Relaxed structures: HfZr3O8

In HfZr3O8, every O atom was replaced by S or Se. Each began in the structure of HfZr3O8, and the atoms and the lattice relaxed within its symmetry.

HfZr3S8 (Pmmm), unstable to distortion according to a learned potential, relaxed in r2SCAN:
{"group": "Pmmm", "cell": {"a": 4.379, "b": 6.247, "c": 8.91}, "sites": [["Hf", "1c", 0, 0, 0.5], ["S", "2o", 0.5, 0.2528, 0], ["S", "2p", 0.5, 0.2495, 0.5], ["S", "4u", 0, 0.2468, 0.2517], ["Zr", "1a", 0, 0, 0], ["Zr", "2t", 0.5, 0.5, 0.2508]]}

HfZr3S8 (Pmmm), unstable to distortion according to a learned potential, relaxed in PBEsol:
{"group": "Pmmm", "cell": {"a": 4.381, "b": 6.169, "c": 8.732}, "sites": [["Hf", "1c", 0, 0, 0.5], ["S", "2o", 0.5, 0.25, 0], ["S", "2p", 0.5, 0.2469, 0.5], ["S", "4u", 0, 0.2494, 0.2516], ["Zr", "1a", 0, 0, 0], ["Zr", "2t", 0.5, 0.5, 0.2506]]}

HfZr3Se8 (Pmmm), unstable to distortion according to a learned potential, relaxed in r2SCAN:
{"group": "Pmmm", "cell": {"a": 4.867, "b": 6.594, "c": 8.816}, "sites": [["Hf", "1c", 0, 0, 0.5], ["Se", "2o", 0.5, 0.2384, 0], ["Se", "2p", 0.5, 0.2355, 0.5], ["Se", "4u", 0, 0.2608, 0.2522], ["Zr", "1a", 0, 0, 0], ["Zr", "2t", 0.5, 0.5, 0.2508]]}

HfZr3Se8 (Pmmm), unstable to distortion according to a learned potential, relaxed in PBEsol:
{"group": "Pmmm", "cell": {"a": 4.922, "b": 6.623, "c": 8.287}, "sites": [["Hf", "1c", 0, 0, 0.5], ["Se", "2o", 0.5, 0.2264, 0], ["Se", "2p", 0.5, 0.2246, 0.5], ["Se", "4u", 0, 0.2725, 0.2521], ["Zr", "1a", 0, 0, 0], ["Zr", "2t", 0.5, 0.5, 0.2502]]}
